Crystal record: FeGa2Al4 (Cmcm)

The starting structure is that of ReAl6 (Cmcm), with Re replaced by Fe, and the Al on one of its sites replaced by Ga.

VASP relaxed the atoms and the lattice in PBE, with PBE PAW potentials (Al, Fe_pv, Ga_d), a 520 eV cutoff, Gaussian smearing of 0.1 eV and 6×6×3 k-points along the computed cell's own vectors. The spins are collinear and spin–orbit coupling is left out, so no moment has an orbital part. An atom's moment is the part within a sphere round it, so the atoms' moments needn't add up to the cell's.

Computing times, on virtual CPUs of a shared server
Method | k-points | Work | Runs | Total CPU time
PBE (VASP) | 6×6×3 | 1 cell of 14 atoms, relaxed | 7 | 4.5 h
A total includes any relaxation, mostly from another method's geometry, and further runs for band edges, spin states, other properties or references, whose cells and meshes can differ.

The PBE formation energy is against the pure elements, each relaxed by the same method, and has no fitted corrections. In a test on known compounds, such values lay typically 0.05 eV per atom from measured enthalpies, and over 0.18 in one case of ten. It doesn't show whether the crystal is stable against other compounds.

Property | Method and value
Net spin moment of the 14-atom cell | PBE gives 0.00 μB
Formation energy | PBE gives −0.120 eV/atom
Volume | PBE gives 15.37 Å³ per atom

In PBE the state given has no atom with a moment of 0.1 μB or more, and no gap or one of under 0.1 eV. Its spins started with sizes of 3 μB on Fe. The crystal was first relaxed from a start with parallel spins, and two other patterns of signs were then tried at that geometry. Both ended with much the same moments as the first. An order that wasn't tried may lie lower. The relaxation kept the symmetry of the atoms and their starting spins. Any distortions of under 0.02 Å were then averaged out.

The crystal is orthorhombic (Cmcm). Its 14-atom cell in JSON:
{"lattice_angstrom": [[3.7229, -3.2556, 0.0], [3.7229, 3.2556, 0.0], [0.0, 0.0, 8.8758]], "species": ["Al", "Al", "Al", "Al", "Al", "Al", "Al", "Al", "Fe", "Fe", "Ga", "Ga", "Ga", "Ga"], "fractional": [[0.3224, 0.3224, 0.0], [0.6776, 0.6776, 0.5], [0.6776, 0.6776, 0.0], [0.3224, 0.3224, 0.5], [0.855, 0.145, 0.6], [0.145, 0.855, 0.1], [0.855, 0.145, 0.9], [0.145, 0.855, 0.4], [0.4581, 0.5419, 0.25], [0.5419, 0.4581, 0.75], [0.9675, 0.3956, 0.25], [0.0325, 0.6044, 0.75], [0.6044, 0.0325, 0.25], [0.3956, 0.9675, 0.75]]}

Spin moments in μB, in the same order of atoms:
PBE: 0.00 0.00 0.00 0.00 0.00 0.00 0.00 0.00 0.00 0.00 0.00 0.00 0.00 0.00